Crystal record: Pd3NiSi4 (Pm)

This crystal was built from Ir3NiGe4 (Pm) by replacing Ir by Pd, then replacing Ge by Si.

We optimised the atoms and lattice with plane-wave r2SCAN in VASP, keeping the symmetry. For comparison we relaxed it with PBEsol (VASP) and the machine-learned potential PET-OMat-S.

Computing times, on virtual CPUs of a shared Intel Xeon server
Method | k-points | One run
r2SCAN (VASP) | 7×11×7 | not given
r2SCAN (GPAW) | 7×11×7 | 7.7 min on 8 CPUs
PBEsol (VASP) | 7×11×7 | not given
TASK (VASP) | 7×11×7 | not given
PET-OMat-S | n/a | under 1 s on 1 CPU
One run is the wall time to compute the 8-atom cell from scratch, at fixed geometry with those k-points, plus any analysis of its bands, orbitals and charges, which differs between methods.

The properties listed below are for a state with no moment on Ni. The density of states is a broadened average over interpolated bands, and can be 20% or more from the value at the Fermi level itself.

Monoclinic, Pm (No. 6), with a = 5.480 Å, b = 3.417 Å, c = 6.026 Å, β = 90.2°
Ni 1a (0.998, 0, 0.989)
Si 1a (0.836, 0, 0.356), 1a (0.319, 0, 0.729), 1b (0.696, 1/2, 0.879), 1b (0.167, 1/2, 0.208)
Pd 1a (0.497, 0, 0.102), 1b (0.504, 1/2, 0.488), 1b (0.008, 1/2, 0.609)

At 0 K, PET-OMat-S finds no imaginary vibration in a supercell of 16 atoms.

Method | Formation energy (eV/atom) | Volume per atom (Å³) | Bulk modulus (GPa) | Density of states within 0.4 eV of E_F (states/eV per atom)
r2SCAN | −0.483 | 14.10 | n/a | 0.28
PBEsol | −0.598 | 13.89 | n/a | 0.29
PET-OMat-S | −0.492 | 14.34 | 147 | n/a

It has no band gap in r2SCAN, and the states at the Fermi level are mainly Pd d and Ni d.